Relaxed structures: SnSi3

Films of SnSi3 with (100) faces were cut to different thicknesses. Hydrogen caps every broken bond. The in-plane lattice was held at the bulk's, and all atoms relaxed.

SnSi3 (P2/m), relaxed in r2SCAN (VASP):
{"group": "P2/m", "cell": {"a": 5.72, "b": 4.038, "c": 8.067, "beta": 90.24}, "sites": [["Si", "2m", 0.3654, 0, 0.1154], ["Si", "2m", 0.4093, 0, 0.6331], ["Si", "2n", 0.136, 0.5, 0.1082], ["Sn", "2n", 0.1365, 0.5, 0.6412]]}

SnSi3 (P2/m), relaxed in PBEsol (Quantum ESPRESSO):
{"group": "P2/m", "cell": {"a": 5.699, "b": 4.032, "c": 8.049, "beta": 90.25}, "sites": [["Si", "2m", 0.3653, 0, 0.1152], ["Si", "2m", 0.4099, 0, 0.6333], ["Si", "2n", 0.1369, 0.5, 0.1079], ["Sn", "2n", 0.1363, 0.5, 0.6415]]}

The (100) surface of SnSi3 (P2/m), 5.7 Å film, hydrogen-capped, relaxed in r2SCAN (VASP):
16
Lattice="4.0385 0 0 0 8.0674 0 0 0 19.2453" pbc="T T F"
H 0 4.391 6.025
H 0 0.737 6.398
H 0 6.696 6.624
Si 0 5.32 7.181
H 0 2.789 7.569
Si 0 1.318 7.764
Sn 2.019 5.114 8.707
Si 2.019 0.971 8.968
Si 2.019 7.146 10.278
Sn 2.019 3.004 10.538
Si 0 6.799 11.481
H 0 5.328 11.677
Si 0 2.797 12.064
H 0 1.421 12.621
H 0 7.38 12.847
H 0 3.726 13.22

The (100) surface of SnSi3 (P2/m), 5.7 Å film, hydrogen-capped, relaxed in PBEsol (Quantum ESPRESSO):
16
Lattice="4.0321 0 0 0 8.0492 0 0 0 19.2453" pbc="T T F"
H 0 4.392 6.008
H 0 0.734 6.398
H 0 6.719 6.654
Si 0 5.314 7.187
H 0 2.824 7.575
Si 0 1.331 7.774
Sn 2.016 5.095 8.707
Si 2.016 0.976 8.973
Si 2.016 7.123 10.273
Sn 2.016 3.003 10.539
Si 0 6.768 11.471
H 0 5.274 11.67
Si 0 2.785 12.058
H 0 1.379 12.591
H 0 7.364 12.847
H 0 3.707 13.238

The (100) surface of SnSi3 (P2/m), 11.4 Å film, hydrogen-capped, relaxed in r2SCAN (VASP):
24
Lattice="4.0385 0 0 0 8.0674 0 0 0 24.9464" pbc="T T F"
H 0 4.432 6.104
H 0 0.77 6.315
H 0 6.752 6.629
Si 0 5.396 7.232
H 0 2.747 7.609
Si 0 1.262 7.716
Sn 2.019 5.156 8.755
Si 2.019 0.86 8.905
Sn 2.019 2.929 10.395
Si 2.019 7.147 10.395
Si 0 7.148 11.715
Si 0 3.012 11.941
Si 0 5.13 13.005
Si 0 0.994 13.231
Si 2.019 0.995 14.551
Sn 2.019 5.213 14.551
Si 2.019 7.282 16.042
Sn 2.019 2.986 16.191
Si 0 6.88 17.231
H 0 5.395 17.337
Si 0 2.746 17.715
H 0 1.39 18.317
H 0 7.372 18.632
H 0 3.71 18.843

The (100) surface of SnSi3 (P2/m), 11.4 Å film, hydrogen-capped, relaxed in PBEsol (Quantum ESPRESSO):
24
Lattice="4.0321 0 0 0 8.0492 0 0 0 24.9464" pbc="T T F"
H 0 4.478 6.103
H 0 0.831 6.297
H 0 6.813 6.723
Si 0 5.414 7.274
Si 0 1.29 7.725
H 0 2.8 7.666
Sn 2.016 5.132 8.786
Si 2.016 0.85 8.897
Sn 2.016 2.902 10.408
Si 2.016 7.132 10.401
Si 0 7.14 11.711
Si 0 2.998 11.953
Si 0 5.125 12.994
Si 0 0.983 13.235
Si 2.016 0.992 14.546
Sn 2.016 5.221 14.538
Si 2.016 7.274 16.05
Sn 2.016 2.992 16.161
Si 0 6.834 17.222
H 0 5.324 17.28
Si 0 2.71 17.673
H 0 1.311 18.224
H 0 7.292 18.649
H 0 3.646 18.843

The (100) surface of SnSi3 (P2/m), 17.1 Å film, hydrogen-capped, relaxed in r2SCAN (VASP):
32
Lattice="4.0385 0 0 0 8.0674 0 0 0 30.6475" pbc="T T F"
H 0 4.44 6.076
H 0 0.781 6.313
H 0 6.753 6.626
Si 0 5.392 7.214
H 0 2.764 7.599
Si 0 1.28 7.713
Sn 2.019 5.15 8.738
Si 2.019 0.876 8.902
Sn 2.019 2.94 10.41
Si 2.019 7.145 10.366
Si 0 7.144 11.679
Si 0 3.021 11.965
Si 0 5.16 13.012
Si 0 0.963 13.21
Si 2.019 0.906 14.527
Sn 2.019 5.231 14.566
Sn 2.019 2.936 16.082
Si 2.019 7.26 16.12
Si 0 7.204 17.437
Si 0 3.007 17.636
Si 0 5.146 18.683
Si 0 1.023 18.968
Sn 2.019 5.227 20.238
Si 2.019 1.022 20.282
Si 2.019 7.29 21.745
Sn 2.019 3.017 21.91
Si 0 6.887 22.935
H 0 5.403 23.048
Si 0 2.774 23.433
H 0 1.413 24.022
H 0 7.386 24.334
H 0 3.727 24.572

The (100) surface of SnSi3 (P2/m), 17.1 Å film, hydrogen-capped, relaxed in PBEsol (Quantum ESPRESSO):
32
Lattice="4.0321 0 0 0 8.0492 0 0 0 30.6475" pbc="T T F"
H 0 4.46 6.093
H 0 0.816 6.315
H 0 6.799 6.699
Si 0 5.402 7.259
Si 0 1.304 7.736
H 0 2.814 7.653
Sn 2.016 5.127 8.773
Si 2.016 0.87 8.911
Sn 2.016 2.919 10.433
Si 2.016 7.128 10.383
Si 0 7.137 11.687
Si 0 3.016 11.984
Si 0 5.157 13.017
Si 0 0.961 13.218
Si 2.016 0.9 14.524
Sn 2.016 5.224 14.571
Sn 2.016 2.925 16.077
Si 2.016 7.248 16.123
Si 0 7.188 17.429
Si 0 2.991 17.631
Si 0 5.132 18.663
Si 0 1.011 18.96
Sn 2.016 5.229 20.215
Si 2.016 1.021 20.265
Si 2.016 7.278 21.736
Sn 2.016 3.021 21.875
Si 0 6.844 22.912
H 0 5.335 22.995
Si 0 2.746 23.389
H 0 1.35 23.948
H 0 7.332 24.333
H 0 3.689 24.555

The (100) surface of SnSi3 (P2/m), 22.8 Å film, hydrogen-capped, relaxed in r2SCAN (VASP):
40
Lattice="4.0385 0 0 0 8.0674 0 0 0 36.3486" pbc="T T F"
H 0 4.451 6.075
H 0 0.789 6.307
H 0 6.766 6.624
Si 0 5.404 7.212
H 0 2.77 7.597
Si 0 1.286 7.708
Sn 2.019 5.159 8.735
Si 2.019 0.881 8.896
Sn 2.019 2.945 10.4
Si 2.019 7.153 10.365
Si 0 7.153 11.68
Si 0 3.028 11.952
Si 0 5.161 13.002
Si 0 0.977 13.206
Si 2.019 0.922 14.524
Sn 2.019 5.225 14.555
Sn 2.019 2.943 16.098
Si 2.019 7.259 16.093
Si 0 7.201 17.402
Si 0 3.016 17.66
Si 0 5.176 18.689
Si 0 0.99 18.947
Si 2.019 0.932 20.255
Sn 2.019 5.249 20.251
Sn 2.019 2.967 21.794
Si 2.019 7.269 21.825
Si 0 7.214 23.142
Si 0 3.03 23.346
Si 0 5.164 24.397
Si 0 1.039 24.669
Sn 2.019 5.246 25.949
Si 2.019 1.038 25.983
Si 2.019 7.311 27.452
Sn 2.019 3.032 27.614
Si 0 6.905 28.641
H 0 5.421 28.751
Si 0 2.787 29.137
H 0 1.426 29.725
H 0 7.402 30.041
H 0 3.74 30.274

The (100) surface of SnSi3 (P2/m), 22.8 Å film, hydrogen-capped, relaxed in PBEsol (Quantum ESPRESSO):
40
Lattice="4.0321 0 0 0 8.0492 0 0 0 36.3486" pbc="T T F"
H 0 4.479 6.098
H 0 0.829 6.314
H 0 6.811 6.733
Si 0 5.407 7.274
Si 0 1.3 7.739
H 0 2.81 7.669
Sn 2.016 5.124 8.785
Si 2.016 0.862 8.912
Sn 2.016 2.91 10.434
Si 2.016 7.127 10.394
Si 0 7.14 11.699
Si 0 3.013 11.982
Si 0 5.151 13.016
Si 0 0.969 13.227
Si 2.016 0.911 14.533
Sn 2.016 5.212 14.568
Sn 2.016 2.929 16.104
Si 2.016 7.242 16.108
Si 0 7.186 17.405
Si 0 3.008 17.664
Si 0 5.165 18.684
Si 0 0.987 18.943
Si 2.016 0.931 20.241
Sn 2.016 5.244 20.245
Sn 2.016 2.961 21.78
Si 2.016 7.262 21.815
Si 0 7.204 23.121
Si 0 3.022 23.332
Si 0 5.16 24.366
Si 0 1.033 24.65
Sn 2.016 5.263 25.915
Si 2.016 1.046 25.955
Si 2.016 7.311 27.436
Sn 2.016 3.049 27.563
Si 0 6.873 28.61
H 0 5.363 28.68
Si 0 2.766 29.074
H 0 1.362 29.615
H 0 7.344 30.034
H 0 3.694 30.251
